Relaxed structures: Ba2CuO2Br

Superlattices of Ba2CuO2Br and Sr2CuO2Br were built with (0001) interfaces. Each has n planes of Ba and then n of Sr, and n was varied. Each stands free: its atoms and lattice relaxed, so the two kinds of layer share one in-plane lattice. The two pure crystals are given unstrained, in the same structure.

Ba2CuO2Br (R-3m), relaxed in LDA (Quantum ESPRESSO):
{"group": "R-3m", "cell": {"a": 4.236, "c": 28.516}, "sites": [["Ba", "6c", 0, 0, 0.2524], ["Br", "3a", 0, 0, 0], ["Cu", "3b", 0, 0, 0.5], ["O", "6c", 0, 0, 0.438]]}

Sr2CuO2Br (R-3m), relaxed in LDA (Quantum ESPRESSO):
{"group": "R-3m", "cell": {"a": 3.958, "c": 27.648}, "sites": [["Br", "3a", 0, 0, 0], ["Cu", "3b", 0, 0, 0.5], ["O", "6c", 0, 0, 0.4358], ["Sr", "6c", 0, 0, 0.2535]]}
